Crystal record: VWRhAg (Pmmm)

This crystal was built from VWRhPt (Pmmm) by replacing Pt by Ag.

PBEsol: plane-wave DFT (our DFT code), gave the structure
HSE06: hybrid DFT (our DFT code), relaxed for itself
MACE-MPA-0: machine-learned potential, relaxed for itself

Computing times, on virtual CPUs of a shared AMD EPYC server
Method | k-points | One run
PBEsol (our DFT code) | 10×10×10 | 55 s on 1 CPU
r2SCAN (our DFT code) | 10×10×10 | 40 s on 1 CPU
mBEEF (VASP) | 10×10×10 | not given
HSE06 (our DFT code) | 8×8×8 | 48 s on 4 CPUs
HSE12 (our DFT code) | 8×8×8 | 45 s on 4 CPUs
MACE-MPA-0 | n/a | under 1 s on 1 CPU
One run is the wall time to compute the 4-atom cell from scratch, at fixed geometry with those k-points, plus any analysis of its bands, orbitals and charges, which differs between methods.

A machine-learned potential finds that this structure, once disturbed, distorts and gains at least 8 meV per atom. HSE06 tends to make a metal's bands too wide and its moments too large, so a GGA is often nearer to measurement. The density of states is a broadened average over interpolated bands, and can be 20% or more from the value at the Fermi level itself.

data_VWRhAg
_symmetry_space_group_name_H-M 'Pmmm'
_symmetry_Int_Tables_number 47
_cell_length_a 3.692
_cell_length_b 3.89
_cell_length_c 4.016
_cell_angle_alpha 90
_cell_angle_beta 90
_cell_angle_gamma 90
loop_
_atom_site_label
_atom_site_fract_x
_atom_site_fract_y
_atom_site_fract_z
V1 0 0 0
Rh1 0 0.5 0.5
W1 0.5 0.5 0
Ag1 0.5 0 0.5

Property | Method and value
Formation energy (eV/atom) | PBEsol gives 0.185, HSE06 gives 0.242, MACE-MPA-0 gives 0.251
Volume per atom (Å³) | PBEsol gives 14.42, HSE06 gives 14.55, MACE-MPA-0 gives 15.03
Bulk modulus (GPa) | PBEsol gives 244, HSE06 gives 242, MACE-MPA-0 gives 204
Density of states at E_F (states/eV per atom) | PBEsol gives 0.78, HSE06 gives 0.46
Shear modulus (GPa) | PBEsol gives 106, HSE06 gives 104, MACE-MPA-0 gives 53

It has no band gap in PBEsol, and the states at the Fermi level are mainly V d, W d and Rh d. It has none in HSE06 or HSE12 either.

At 0 K, PBEsol finds no imaginary vibration at the zone centre, though MACE-MPA-0 finds it unstable, with imaginary vibration at the zone centre (down to 28i cm⁻¹). In PBEsol it is unstable against its elements.